Relaxed structures: SnWO5

In SnWO5 at 20 GPa, every Sn atom was replaced by Ti, Ge or Hf. Each began in the structure of SnWO5, and the atoms and the lattice relaxed at 20 GPa within its symmetry.

TiWO5 (I4mm), at 20 GPa, relaxed in PBEsol (VASP):
{"group": "I4mm", "cell": {"a": 5.129, "c": 7.542}, "sites": [["O", "2a", 0, 0, 0.0131], ["O", "8c", 0.2481, 0.2481, 0.7377], ["Ti", "2a", 0, 0, 0.2507], ["W", "2a", 0, 0, 0.7854]]}

GeWO5 (I4mm), at 20 GPa, relaxed in PBEsol (VASP):
{"group": "I4mm", "cell": {"a": 5.01, "c": 7.864}, "sites": [["Ge", "2a", 0, 0, 0.2233], ["O", "2a", 0, 0, 0.0031], ["O", "8c", 0.2457, 0.2457, 0.2474], ["W", "2a", 0, 0, 0.7838]]}

HfWO5 (I4mm), at 20 GPa, relaxed in PBEsol (VASP):
{"group": "I4mm", "cell": {"a": 5.204, "c": 7.1}, "sites": [["Hf", "2a", 0, 0, 0.2985], ["O", "2a", 0, 0, 0.0227], ["O", "8c", 0.2435, 0.2435, 0.7238], ["W", "2a", 0, 0, 0.7837]]}
